Relaxed structures: In2Ga3P5

Biaxial strain was applied to In2Ga3P5 in the (100) plane. Positive strain is tensile. Indices refer to the conventional cell of the ordered crystal (Imm2). On the cubic axes of the simpler crystal in which Ga and In aren't told apart, (100) is of the type {110}. The atoms and the rest of the lattice relaxed, so that the only stress is the imposed one.

In2Ga3P5 (Imm2), relaxed in HSE06:
{"group": "Imm2", "cell": {"a": 3.98, "b": 19.996, "c": 5.629}, "sites": [["Ga", "2a", 0, 0, 0.0038], ["Ga", "4d", 0, 0.406, 0.0015], ["In", "4d", 0, 0.1966, 0.9994], ["P", "2b", 0, 0.5, 0.2626], ["P", "4d", 0, 0.0935, 0.2642], ["P", "4d", 0, 0.3063, 0.2267]]}

In2Ga3P5 (Imm2), relaxed in PBEsol:
{"group": "Imm2", "cell": {"a": 3.962, "b": 19.909, "c": 5.602}, "sites": [["Ga", "2a", 0, 0, 0.0034], ["Ga", "4d", 0, 0.4063, 0.0014], ["In", "4d", 0, 0.1965, 0.9999], ["P", "2b", 0, 0.5, 0.2631], ["P", "4d", 0, 0.0932, 0.2647], ["P", "4d", 0, 0.3066, 0.2258]]}

In2Ga3P5 (Imm2), relaxed in r2SCAN:
{"group": "Imm2", "cell": {"a": 3.974, "b": 19.986, "c": 5.622}, "sites": [["Ga", "2b", 0, 0.5, 0.9961], ["Ga", "4d", 0, 0.0937, 0.9983], ["In", "4d", 0, 0.3035, 0.0003], ["P", "2a", 0, 0, 0.7369], ["P", "4d", 0, 0.1933, 0.7746], ["P", "4d", 0, 0.4069, 0.7353]]}

In2Ga3P5 (Imm2), relaxed in r2SCAN+D4:
{"group": "Imm2", "cell": {"a": 3.959, "b": 19.917, "c": 5.601}, "sites": [["Ga", "2a", 0, 0, 0.0036], ["Ga", "4d", 0, 0.4064, 0.0016], ["In", "4d", 0, 0.1965, 0], ["P", "2b", 0, 0.5, 0.2631], ["P", "4d", 0, 0.0931, 0.2648], ["P", "4d", 0, 0.3067, 0.2252]]}

In2Ga3P5 (Imm2), -1.6% biaxial strain in the (100) plane, relaxed in HSE06:
{"group": "Imm2", "cell": {"a": 4.02, "b": 19.676, "c": 5.539}, "sites": [["Ga", "2a", 0, 0, 0.998], ["Ga", "4d", 0, 0.4062, 0.0003], ["In", "4d", 0, 0.1965, 0.0029], ["P", "2b", 0, 0.5, 0.7351], ["P", "4d", 0, 0.0934, 0.7336], ["P", "4d", 0, 0.3064, 0.7717]]}

In2Ga3P5 (Imm2), -1.6% biaxial strain in the (100) plane, relaxed in PBEsol:
{"group": "Imm2", "cell": {"a": 4.004, "b": 19.59, "c": 5.512}, "sites": [["Ga", "2a", 0, 0, 0.0014], ["Ga", "4d", 0, 0.4065, 0.9994], ["In", "4d", 0, 0.1964, 0.9975], ["P", "2b", 0, 0.5, 0.2656], ["P", "4d", 0, 0.0932, 0.2671], ["P", "4d", 0, 0.3066, 0.2275]]}

In2Ga3P5 (Imm2), -1.6% biaxial strain in the (100) plane, relaxed in r2SCAN:
{"group": "Imm2", "cell": {"a": 4.014, "b": 19.667, "c": 5.532}, "sites": [["Ga", "2a", 0, 0, 0.0021], ["Ga", "4d", 0, 0.4065, 0.9999], ["In", "4d", 0, 0.1964, 0.9974], ["P", "2b", 0, 0.5, 0.2653], ["P", "4d", 0, 0.0931, 0.267], ["P", "4d", 0, 0.3067, 0.2271]]}

In2Ga3P5 (Imm2), -1.6% biaxial strain in the (100) plane, relaxed in r2SCAN+D4:
{"group": "Imm2", "cell": {"a": 4.0, "b": 19.599, "c": 5.511}, "sites": [["Ga", "2a", 0, 0, 0.0018], ["Ga", "4d", 0, 0.4065, 0.9997], ["In", "4d", 0, 0.1964, 0.9977], ["P", "2b", 0, 0.5, 0.2655], ["P", "4d", 0, 0.093, 0.2671], ["P", "4d", 0, 0.3068, 0.227]]}

In2Ga3P5 (Imm2), -0.8% biaxial strain in the (100) plane, relaxed in HSE06:
{"group": "Imm2", "cell": {"a": 3.999, "b": 19.836, "c": 5.584}, "sites": [["Ga", "2b", 0, 0.5, 0.0029], ["Ga", "4d", 0, 0.0939, 0.0007], ["In", "4d", 0, 0.3034, 0.9984], ["P", "2a", 0, 0, 0.2636], ["P", "4d", 0, 0.1936, 0.2274], ["P", "4d", 0, 0.4066, 0.2652]]}

In2Ga3P5 (Imm2), -0.8% biaxial strain in the (100) plane, relaxed in PBEsol:
{"group": "Imm2", "cell": {"a": 3.982, "b": 19.75, "c": 5.557}, "sites": [["Ga", "2a", 0, 0, 0.0024], ["Ga", "4d", 0, 0.4064, 0.0004], ["In", "4d", 0, 0.1965, 0.9988], ["P", "2b", 0, 0.5, 0.2643], ["P", "4d", 0, 0.0932, 0.2658], ["P", "4d", 0, 0.3066, 0.2266]]}

In2Ga3P5 (Imm2), -0.8% biaxial strain in the (100) plane, relaxed in r2SCAN:
{"group": "Imm2", "cell": {"a": 3.994, "b": 19.827, "c": 5.577}, "sites": [["Ga", "2a", 0, 0, 0.0031], ["Ga", "4d", 0, 0.4064, 0.0008], ["In", "4d", 0, 0.1965, 0.9986], ["P", "2b", 0, 0.5, 0.2641], ["P", "4d", 0, 0.0931, 0.2658], ["P", "4d", 0, 0.3067, 0.2262]]}

In2Ga3P5 (Imm2), -0.8% biaxial strain in the (100) plane, relaxed in r2SCAN+D4:
{"group": "Imm2", "cell": {"a": 3.979, "b": 19.758, "c": 5.556}, "sites": [["Ga", "2b", 0, 0.5, 0.0027], ["Ga", "4d", 0, 0.0935, 0.0007], ["In", "4d", 0, 0.3036, 0.9989], ["P", "2a", 0, 0, 0.2643], ["P", "4d", 0, 0.1932, 0.2261], ["P", "4d", 0, 0.407, 0.2659]]}

In2Ga3P5 (Imm2), +0.8% biaxial strain in the (100) plane, relaxed in HSE06:
{"group": "Imm2", "cell": {"a": 3.962, "b": 20.156, "c": 5.674}, "sites": [["Ga", "2b", 0, 0.5, 0.0046], ["Ga", "4d", 0, 0.0941, 0.0023], ["In", "4d", 0, 0.3033, 0.0004], ["P", "2a", 0, 0, 0.2616], ["P", "4d", 0, 0.1937, 0.226], ["P", "4d", 0, 0.4065, 0.2632]]}

In2Ga3P5 (Imm2), +0.8% biaxial strain in the (100) plane, relaxed in PBEsol:
{"group": "Imm2", "cell": {"a": 3.943, "b": 20.068, "c": 5.647}, "sites": [["Ga", "2a", 0, 0, 0.0043], ["Ga", "4d", 0, 0.4062, 0.0022], ["In", "4d", 0, 0.1966, 0.0009], ["P", "2b", 0, 0.5, 0.2621], ["P", "4d", 0, 0.0932, 0.2636], ["P", "4d", 0, 0.3066, 0.2251]]}

In2Ga3P5 (Imm2), +0.8% biaxial strain in the (100) plane, relaxed in r2SCAN:
{"group": "Imm2", "cell": {"a": 3.957, "b": 20.146, "c": 5.667}, "sites": [["Ga", "2a", 0, 0, 0.9953], ["Ga", "4d", 0, 0.4062, 0.9975], ["In", "4d", 0, 0.1965, 0.9994], ["P", "2b", 0, 0.5, 0.7379], ["P", "4d", 0, 0.0931, 0.7362], ["P", "4d", 0, 0.3066, 0.7753]]}

In2Ga3P5 (Imm2), +0.8% biaxial strain in the (100) plane, relaxed in r2SCAN+D4:
{"group": "Imm2", "cell": {"a": 3.941, "b": 20.077, "c": 5.646}, "sites": [["Ga", "2a", 0, 0, 0.0045], ["Ga", "4d", 0, 0.4063, 0.0024], ["In", "4d", 0, 0.1965, 0.001], ["P", "2b", 0, 0.5, 0.2622], ["P", "4d", 0, 0.0931, 0.2638], ["P", "4d", 0, 0.3067, 0.2245]]}

In2Ga3P5 (Imm2), +1.6% biaxial strain in the (100) plane, relaxed in HSE06:
{"group": "Imm2", "cell": {"a": 3.945, "b": 20.316, "c": 5.719}, "sites": [["Ga", "2b", 0, 0.5, 0.0054], ["Ga", "4d", 0, 0.0942, 0.003], ["In", "4d", 0, 0.3033, 0.0012], ["P", "2a", 0, 0, 0.2607], ["P", "4d", 0, 0.1937, 0.2254], ["P", "4d", 0, 0.4065, 0.2624]]}

In2Ga3P5 (Imm2), +1.6% biaxial strain in the (100) plane, relaxed in PBEsol:
{"group": "Imm2", "cell": {"a": 3.926, "b": 20.228, "c": 5.692}, "sites": [["Ga", "2b", 0, 0.5, 0.0051], ["Ga", "4d", 0, 0.0939, 0.003], ["In", "4d", 0, 0.3034, 0.0018], ["P", "2a", 0, 0, 0.2611], ["P", "4d", 0, 0.1935, 0.2244], ["P", "4d", 0, 0.4068, 0.2627]]}

In2Ga3P5 (Imm2), +1.6% biaxial strain in the (100) plane, relaxed in r2SCAN:
{"group": "Imm2", "cell": {"a": 3.94, "b": 20.306, "c": 5.712}, "sites": [["Ga", "2a", 0, 0, 0.0055], ["Ga", "4d", 0, 0.4061, 0.0031], ["In", "4d", 0, 0.1966, 0.0014], ["P", "2b", 0, 0.5, 0.2613], ["P", "4d", 0, 0.0932, 0.263], ["P", "4d", 0, 0.3066, 0.2241]]}

In2Ga3P5 (Imm2), +1.6% biaxial strain in the (100) plane, relaxed in r2SCAN+D4:
{"group": "Imm2", "cell": {"a": 3.924, "b": 20.236, "c": 5.69}, "sites": [["Ga", "2b", 0, 0.5, 0.9947], ["Ga", "4d", 0, 0.0938, 0.9969], ["In", "4d", 0, 0.3034, 0.9982], ["P", "2a", 0, 0, 0.7387], ["P", "4d", 0, 0.1933, 0.7761], ["P", "4d", 0, 0.4069, 0.7371]]}

In2Ga3P5 (Imm2), +1.6% biaxial strain in the (100) plane, other dimensions held, relaxed in HSE06:
{"group": "Imm2", "cell": {"a": 3.98, "b": 20.316, "c": 5.719}, "sites": [["Ga", "2a", 0, 0, 0.0052], ["Ga", "4d", 0, 0.4058, 0.0027], ["In", "4d", 0, 0.1967, 0.0001], ["P", "2b", 0, 0.5, 0.2612], ["P", "4d", 0, 0.0936, 0.2629], ["P", "4d", 0, 0.3062, 0.2261]]}

In2Ga3P5 (Imm2), +1.6% biaxial strain in the (100) plane, other dimensions held, relaxed in PBEsol:
{"group": "Imm2", "cell": {"a": 3.962, "b": 20.228, "c": 5.692}, "sites": [["Ga", "2a", 0, 0, 0.0049], ["Ga", "4d", 0, 0.4061, 0.0026], ["In", "4d", 0, 0.1966, 0.0006], ["P", "2b", 0, 0.5, 0.2617], ["P", "4d", 0, 0.0933, 0.2634], ["P", "4d", 0, 0.3065, 0.2252]]}

In2Ga3P5 (Imm2), +1.6% biaxial strain in the (100) plane, other dimensions held, relaxed in r2SCAN:
{"group": "Imm2", "cell": {"a": 3.974, "b": 20.306, "c": 5.712}, "sites": [["Ga", "2b", 0, 0.5, 0.9946], ["Ga", "4d", 0, 0.0939, 0.9972], ["In", "4d", 0, 0.3035, 0.9997], ["P", "2a", 0, 0, 0.7382], ["P", "4d", 0, 0.1934, 0.7752], ["P", "4d", 0, 0.4068, 0.7365]]}

In2Ga3P5 (Imm2), +1.6% biaxial strain in the (100) plane, other dimensions held, relaxed in r2SCAN+D4:
{"group": "Imm2", "cell": {"a": 3.959, "b": 20.236, "c": 5.69}, "sites": [["Ga", "2b", 0, 0.5, 0.0051], ["Ga", "4d", 0, 0.0938, 0.0027], ["In", "4d", 0, 0.3035, 0.0007], ["P", "2a", 0, 0, 0.2618], ["P", "4d", 0, 0.1934, 0.2246], ["P", "4d", 0, 0.4068, 0.2635]]}
